Relaxed structures: FeB

A uniaxial stress strained FeB along [001]. Positive strain is tensile. The atoms and the rest of the lattice relaxed, so that the only stress is the imposed one.

FeB (Pnma), -1% uniaxial strain along [001], spin-polarized, relaxed in PBEsol (VASP):
{"group": "Pnma", "cell": {"a": 5.331, "b": 2.95, "c": 3.918}, "sites": [["B", "4c", 0.0349, 0.25, 0.6212], ["Fe", "4c", 0.1782, 0.25, 0.1208]]}

FeB (Pnma), -0.5% uniaxial strain along [001], spin-polarized, relaxed in PBEsol (VASP):
{"group": "Pnma", "cell": {"a": 5.324, "b": 2.945, "c": 3.938}, "sites": [["B", "4c", 0.035, 0.25, 0.621], ["Fe", "4c", 0.178, 0.25, 0.1211]]}

FeB (Pnma), +0.5% uniaxial strain along [001], spin-polarized, relaxed in PBEsol (VASP):
{"group": "Pnma", "cell": {"a": 5.309, "b": 2.935, "c": 3.978}, "sites": [["B", "4c", 0.035, 0.25, 0.6207], ["Fe", "4c", 0.1776, 0.25, 0.1217]]}

FeB (Pnma), +1% uniaxial strain along [001], spin-polarized, relaxed in PBEsol (VASP):
{"group": "Pnma", "cell": {"a": 5.302, "b": 2.93, "c": 3.998}, "sites": [["B", "4c", 0.0351, 0.25, 0.6205], ["Fe", "4c", 0.1775, 0.25, 0.1221]]}

FeB (Pnma), +1% uniaxial strain along [001], other dimensions held, spin-polarized, relaxed in PBEsol (VASP):
{"group": "Pnma", "cell": {"a": 5.317, "b": 2.94, "c": 3.998}, "sites": [["B", "4c", 0.035, 0.25, 0.6203], ["Fe", "4c", 0.1776, 0.25, 0.1219]]}
